Relaxed structures: KLiCu2Cl4

Films of KLiCu2Cl4 were cut with (001), (010) or (100) faces. Each has the bulk's composition, and bare surfaces. Indices refer to the conventional cell of the ordered crystal (I222). The in-plane lattice was held at the bulk's, and all atoms relaxed.

The (001) surface of KLiCu2Cl4 (I222), 12.0 Å film, relaxed in PBEsol:
24
Lattice="6.3315 0 0 0 7.3024 0 0 0 23.7773" pbc="T T F"
Cl 1.552 1.344 6.498
Cl 4.779 5.959 6.498
Cu 3.166 0 6.613
Li 0 0 7.746
K 3.166 3.651 7.97
Cu 3.166 0 9.128
Cl 4.885 1.254 9.224
Cl 1.447 6.048 9.224
Cl 1.703 2.385 10.513
Cl 4.629 4.917 10.513
Cu 0 3.651 10.622
K 0 0 11.889
Li 3.166 3.651 11.889
Cu 0 3.651 13.155
Cl 4.629 2.385 13.264
Cl 1.703 4.917 13.264
Cu 3.166 0 14.65
Cl 1.447 1.254 14.553
Cl 4.885 6.048 14.553
K 3.166 3.651 15.808
Li 0 0 16.032
Cu 3.166 0 17.165
Cl 4.779 1.344 17.28
Cl 1.552 5.959 17.28

The (010) surface of KLiCu2Cl4 (I222), 11.0 Å film, relaxed in HSE06:
24
Lattice="8.2281 0 0 0 6.4675 0 0 0 22.8278" pbc="T T F"
Cl 6.59 1.868 6.32
Cl 1.638 4.599 6.32
Li 0 3.234 7.373
Cu 6.846 0.114 7.505
Cu 1.382 6.354 7.505
K 4.114 3.234 7.755
Cl 1.353 1.679 8.679
Cl 6.875 4.788 8.679
Cl 5.536 1.48 10.196
Cl 2.692 4.988 10.196
K 0 0 11.414
Li 4.114 0 11.414
Cu 2.74 3.234 11.414
Cu 5.489 3.234 11.414
Cl 2.692 1.48 12.632
Cl 5.536 4.988 12.632
Cl 6.875 1.679 14.148
Cl 1.353 4.788 14.148
K 4.114 3.234 15.073
Cu 1.382 0.114 15.322
Cu 6.846 6.354 15.322
Li 0 3.234 15.455
Cl 1.638 1.868 16.508
Cl 6.59 4.599 16.508

The (010) surface of KLiCu2Cl4 (I222), 11.0 Å film, relaxed in PBEsol:
24
Lattice="7.9993 0 0 0 6.3315 0 0 0 22.8278" pbc="T T F"
Cl 6.449 1.769 6.476
Cl 1.55 4.563 6.476
Li 0 3.166 7.582
Cu 6.729 0.111 7.749
Cu 1.27 6.221 7.749
K 4 3.166 7.832
Cl 1.361 1.663 8.904
Cl 6.638 4.669 8.904
Cl 5.405 1.458 10.171
Cl 2.594 4.873 10.171
K 0 0 11.414
Li 4 0 11.414
Cu 2.728 3.166 11.414
Cu 5.271 3.166 11.414
Cl 2.594 1.458 12.657
Cl 5.405 4.873 12.657
Cl 6.638 1.663 13.924
Cl 1.361 4.669 13.924
K 4 3.166 14.996
Cu 1.27 0.111 15.079
Cu 6.729 6.221 15.079
Li 0 3.166 15.246
Cl 1.55 1.769 16.352
Cl 6.449 4.563 16.352

The (010) surface of KLiCu2Cl4 (I222), 11.0 Å film, relaxed in r2SCAN:
24
Lattice="8.0051 0 0 0 6.4187 0 0 0 22.8278" pbc="T T F"
Cl 6.468 1.783 6.444
Cl 1.537 4.636 6.444
Li 0 3.209 7.555
Cu 6.724 0.09 7.704
Cu 1.281 6.329 7.704
K 4.003 3.209 7.799
Cl 1.361 1.693 8.879
Cl 6.644 4.726 8.879
Cl 5.4 1.479 10.17
Cl 2.605 4.94 10.17
K 0 0 11.414
Li 4.003 0 11.414
Cu 2.719 3.209 11.414
Cu 5.286 3.209 11.414
Cl 2.605 1.479 12.657
Cl 5.4 4.94 12.657
Cl 6.644 1.693 13.948
Cl 1.361 4.726 13.948
K 4.003 3.209 15.029
Cu 1.281 0.09 15.123
Cu 6.724 6.329 15.123
Li 0 3.209 15.273
Cl 1.537 1.783 16.384
Cl 6.468 4.636 16.384

The (100) surface of KLiCu2Cl4 (I222), 12.7 Å film, relaxed in HSE06:
32
Lattice="7.5876 0 0 0 8.2281 0 0 0 25.4217" pbc="T T F"
Cl 5.112 1.422 6.045
Cl 2.475 6.806 6.045
Li 3.794 0 7.433
K 3.794 4.114 7.389
Cu 6.143 1.846 7.826
Cu 1.444 6.382 7.826
Cl 2.758 1.535 9.028
Cl 4.83 6.693 9.028
Cl 6.687 2.476 9.755
Cl 0.9 5.753 9.755
Cu 3.948 1.382 10.814
Cu 3.639 6.846 10.814
Li 0 4.114 11.211
K 0 0 11.425
Cl 4.992 1.384 12.705
Cl 1.198 2.73 12.717
Cl 6.39 5.498 12.717
Cl 2.596 6.844 12.705
K 3.794 4.114 13.997
Li 3.794 0 14.211
Cu 0.154 2.732 14.608
Cu 7.433 5.496 14.608
Cl 2.893 1.639 15.667
Cl 4.694 6.59 15.667
Cl 6.551 2.579 16.394
Cl 1.036 5.649 16.394
Cu 2.35 2.268 17.596
Cu 5.238 5.961 17.596
K 0 0 18.033
Li 0 4.114 17.988
Cl 1.319 2.692 19.376
Cl 6.269 5.536 19.376

The (100) surface of KLiCu2Cl4 (I222), 12.7 Å film, relaxed in PBEsol:
32
Lattice="7.3024 0 0 0 7.9993 0 0 0 25.4217" pbc="T T F"
Cl 5.073 1.207 6.136
Cl 2.23 6.793 6.136
Li 3.651 0 7.57
K 3.651 4 7.937
Cu 5.869 1.771 7.951
Cu 1.433 6.228 7.951
Cl 2.444 1.366 9.233
Cl 4.858 6.634 9.233
Cl 6.058 2.615 9.836
Cl 1.245 5.384 9.836
Cu 3.745 1.269 10.925
Cu 3.558 6.73 10.925
K 0 0 11.219
Li 0 4 11.269
Cl 1.198 2.593 12.667
Cl 6.104 5.406 12.667
Cl 4.85 1.407 12.755
Cl 2.453 6.593 12.755
Li 3.651 0 14.152
K 3.651 4 14.203
Cu 0.093 2.73 14.497
Cu 7.209 5.269 14.497
Cl 2.407 1.385 15.586
Cl 4.896 6.615 15.586
Cl 6.095 2.634 16.189
Cl 1.207 5.365 16.189
K 0 0 17.484
Cu 2.218 2.229 17.471
Cu 5.084 5.77 17.471
Li 0 4 17.852
Cl 1.421 2.793 19.286
Cl 5.881 5.206 19.286

The (100) surface of KLiCu2Cl4 (I222), 12.7 Å film, relaxed in r2SCAN:
32
Lattice="7.3571 0 0 0 8.0051 0 0 0 25.4217" pbc="T T F"
Cl 5.147 1.182 6.098
Cl 2.21 6.823 6.098
Li 3.679 0 7.511
K 3.679 4.003 7.836
Cu 5.958 1.773 7.915
Cu 1.399 6.232 7.915
Cl 2.454 1.365 9.189
Cl 4.903 6.64 9.189
Cl 6.082 2.661 9.803
Cl 1.275 5.344 9.803
Cu 3.737 1.282 10.922
Cu 3.62 6.723 10.922
K 0 0 11.181
Li 0 4.003 11.246
Cl 1.197 2.598 12.665
Cl 6.16 5.407 12.665
Cl 4.876 1.404 12.757
Cl 2.481 6.601 12.757
Li 3.679 0 14.176
K 3.679 4.003 14.24
Cu 0.058 2.72 14.5
Cu 7.299 5.285 14.5
Cl 2.404 1.341 15.619
Cl 4.953 6.664 15.619
Cl 6.132 2.638 16.233
Cl 1.225 5.368 16.233
Cu 2.28 2.229 17.507
Cu 5.077 5.776 17.507
K 0 0 17.586
Li 0 4.003 17.911
Cl 1.468 2.821 19.324
Cl 5.889 5.184 19.324
